CsZnSbBrCl5 (P1)

This crystal was built from CsCaSbCl6 (P312) by replacing Ca by Zn, then replacing 16.7% of the Cl by Br in an ordered pattern.

How was it computed?
We optimised the atoms and lattice with plane-wave r2SCAN in our DFT code. We then ran the hybrid HSE06 (our DFT code) on the result. For comparison we relaxed it with PBEsol (our DFT code).

Computing times, on virtual CPUs of a shared AMD EPYC server
Method | k-points | One run
r2SCAN (our DFT code) | 5×5×4 | 2.8 min on 1 CPU
PBEsol (our DFT code) | 5×5×4 | 1.9 min on 1 CPU
DD-r2SCANH (VASP) | 3×3×2 | not given
HSE06 (our DFT code) | 3×3×2 | 81 s on 1 CPU
One run is the wall time to compute the 9-atom cell from scratch, at fixed geometry with those k-points, plus any analysis of its bands, orbitals and charges, which differs between methods. One run of DD-r2SCANH (VASP) leaves out the run for its permittivity.

A machine-learned potential finds that this structure, once disturbed, distorts and gains at least 32 meV per atom. Spin-orbit coupling is left out of the properties listed below, though the crystal holds Sb. The formation energy's elemental references include the Br2 molecule.

Where are the atoms?
data_CsZnSbBrCl5
_symmetry_space_group_name_H-M 'P1'
_symmetry_Int_Tables_number 1
_cell_length_a 6.575
_cell_length_b 6.841
_cell_length_c 7.865
_cell_angle_alpha 88.19
_cell_angle_beta 85.45
_cell_angle_gamma 61.48
loop_
_atom_site_label
_atom_site_fract_x
_atom_site_fract_y
_atom_site_fract_z
Br1 0.591 0.0113 0.7153
Cl1 0.3483 0.6005 0.6824
Cl2 0.9799 0.3769 0.6756
Cl3 0.6512 0.3437 0.317
Cl4 0.3544 0.0395 0.3173
Cl5 0.0429 0.6267 0.3129
Zn1 0.3305 0.3345 0.483
Sb1 0.6619 0.6686 0.4991
Cs1 0.0398 0.9983 0.9975

What is known of its stability?
At 0 K, r2SCAN finds a vibration that is very soft or unstable.

What does the calculation predict?
Band gap (eV): r2SCAN gives 3.61, HSE06 gives 4.14, PBEsol gives 3.21
Formation energy (eV/atom): r2SCAN gives −1.380, PBEsol gives −1.243
Volume per atom (Å³): r2SCAN gives 34.43, PBEsol gives 33.36
Bulk modulus (GPa): PBEsol gives 15

In r2SCAN the gap is indirect; the valence edge is mainly Cl p and Sb s; the conduction edge is mainly Sb p. The hybrid DD-r2SCANH in the program VASP disagrees on the band gap, giving 5.50 eV.